Ta2W2CN3 (P3m1)

Ta2W2CN3 was built from Ta2Nb2CN3 (P3m1; itself made from NbN by substitution) by replacing Nb by W.

How was it computed?
PBE: plane-wave DFT (Quantum ESPRESSO), gave the structure
MACE-MPA-0: machine-learned potential, relaxed for itself

Computing times, on virtual CPUs of a shared server
Method | k-points | One run
PBE (Quantum ESPRESSO) | 14×14×3 | 96 s on 6 CPUs
SCAN (VASP) | 14×14×3 | not given
MACE-MPA-0 | n/a | under 1 s on 1 CPU
One run is the wall time to compute the 8-atom cell from scratch, at fixed geometry with those k-points, plus any analysis of its bands, orbitals and charges, which differs between methods.

The density of states is a broadened average over interpolated bands, and can be 20% or more from the value at the Fermi level itself. The formation energy's elemental references include diamond-cubic C.

Where are the atoms?
The crystal is trigonal (P3m1). Its primitive cell in JSON:
{"lattice_angstrom": [[-1.4746, 2.5541, 0.0], [-1.4746, -2.5541, 0.0], [0.0, 0.0, 11.2148]], "species": ["C", "N", "N", "N", "W", "W", "Ta", "Ta"], "fractional": [[0.0, 0.0, 0.2451], [0.0, 0.0, 0.7479], [0.0, 0.0, 0.0008], [0.0, 0.0, 0.5068], [0.6667, 0.3333, 0.6244], [0.6667, 0.3333, 0.1276], [0.3333, 0.6667, 0.8755], [0.3333, 0.6667, 0.372]]}

What is known of its stability?
At 0 K, MACE-MPA-0 finds it unstable against strain.

What does the calculation predict?
Method | Formation energy (eV/atom) | Volume per atom (Å³) | Density of states at E_F (states/eV per atom)
PBE | −0.442 | 10.56 | 0.25
MACE-MPA-0 | −0.515 | 10.39 | n/a

It has no band gap in PBE, and the states at the Fermi level are mainly W d and Ta d.